Orthorhombic MgInAlO4 from first principles

The starting structure is that of MgAl2O4 (Fd-3m), with 1/2 of the Al replaced by In in one ordered arrangement.

Method
VASP relaxed the cell in PBEsol, with PBE PAW potentials (O, Mg, Al, In_d), a 520 eV cutoff, Gaussian smearing of 0.02 eV. That geometry also served for the hybrid HSE06@PBE (GPAW) and r2SCAN (GPAW). A copy was also relaxed with the machine-learned potential SevenNet-0+D3(BJ).

Computing times, on virtual CPUs of a shared server
Method | k-points | One run
PBEsol (VASP) | 6×6×6 | not given
r2SCAN (GPAW) | 6×6×6 | 12 min on 8 CPUs
HSE06@PBE (GPAW) | 3×3×3 | 4.6 min on 4 CPUs
SevenNet-0+D3(BJ) | n/a | under 1 s on 1 CPU
One run is the wall time to compute the 14-atom cell from scratch, at fixed geometry with those k-points, plus any analysis of its bands, orbitals and charges, which differs between methods.

Properties
Band gap (eV): PBEsol gives 2.63, HSE06@PBE gives 4.28, r2SCAN gives 3.37
Formation energy (eV/atom): PBEsol gives −2.471, SevenNet-0+D3(BJ) gives −2.468
Volume per atom (Å³): PBEsol gives 11.17, SevenNet-0+D3(BJ) gives 11.30
Bulk modulus (GPa): SevenNet-0+D3(BJ) gives 154
Harmonic-mean electron mass (m_e): PBEsol gives 0.298
Harmonic-mean hole mass (m_e): PBEsol gives 1.41

In PBEsol the gap is direct; the valence edge is mainly O p.

Experiment
A sample of this composition has been made, with a cell that fits R-3m (quoted by Murat et al., 2011).

Stability
At 0 K, SevenNet-0+D3(BJ) finds no imaginary vibration at the zone centre.

Structure
The crystal is orthorhombic, Imma (No. 74), with a = 5.926 Å, b = 6.129 Å, c = 8.615 Å. Its sites are O 8i (0.248, 1/4, 0.027), 8h (0, 0.033, 0.251); Mg 4e (0, 1/4, 0.621); Al 4c (1/4, 1/4, 1/4); In 4a (0, 0, 0). Mg has 4 O at 1.97 to 2.05 Å; Al has 6 O at 1.92 to 1.99 Å; In has 6 O at 2.14 to 2.17 Å.